Relaxed structures: La3TaO7

In La3TaO7, a fraction x of the La atoms was replaced by Y. Every composition used one cell of 22 atoms with 6 of these sites, and the atoms and the lattice relaxed.

La5YTa2O14 (C2/m), unstable to distortion according to a learned potential, relaxed in PBEsol (VASP):
{"group": "C2/m", "cell": {"a": 7.45, "b": 11.07, "c": 7.67, "beta": 90.14}, "sites": [["La", "2c", 0, 0, 0.5], ["La", "8j", 0.2003, 0.2731, 0.7532], ["O", "4i", 0.0669, 0.5, 0.7499], ["O", "8j", 0.025, 0.126, 0.2379], ["O", "8j", 0.1881, 0.3754, 0.0357], ["O", "8j", 0.1888, 0.3747, 0.4656], ["Ta", "2b", 0, 0.5, 0], ["Ta", "2d", 0, 0.5, 0.5], ["Y", "2a", 0, 0, 0]]}

LaY2TaO7 (Cmcm), relaxed in PBEsol (VASP):
{"group": "Cmcm", "cell": {"a": 10.582, "b": 7.385, "c": 7.558}, "sites": [["La", "4a", 0, 0, 0], ["O", "4c", 0, 0.4225, 0.25], ["O", "8g", 0.1403, 0.0205, 0.25], ["O", "16h", 0.1303, 0.31, 0.5347], ["Ta", "4b", 0, 0.5, 0], ["Y", "8g", 0.2301, 0.286, 0.25]]}

Y3TaO7 (Cmcm), unstable to distortion according to a learned potential, relaxed in r2SCAN (VASP):
{"group": "Cmcm", "cell": {"a": 10.554, "b": 7.314, "c": 7.472}, "sites": [["O", "4c", 0, 0.421, 0.25], ["O", "8g", 0.1325, 0.021, 0.25], ["O", "16h", 0.1293, 0.3073, 0.5353], ["Ta", "4b", 0, 0.5, 0], ["Y", "4a", 0, 0, 0], ["Y", "8g", 0.2301, 0.2868, 0.25]]}

Y3TaO7 (Cmcm), unstable to distortion according to a learned potential, relaxed in PBEsol (VASP):
{"group": "Cmcm", "cell": {"a": 10.497, "b": 7.253, "c": 7.437}, "sites": [["O", "4c", 0, 0.418, 0.25], ["O", "8g", 0.1321, 0.0216, 0.25], ["O", "16h", 0.1298, 0.3061, 0.5364], ["Ta", "4b", 0, 0.5, 0], ["Y", "4a", 0, 0, 0], ["Y", "8g", 0.2291, 0.2886, 0.25]]}
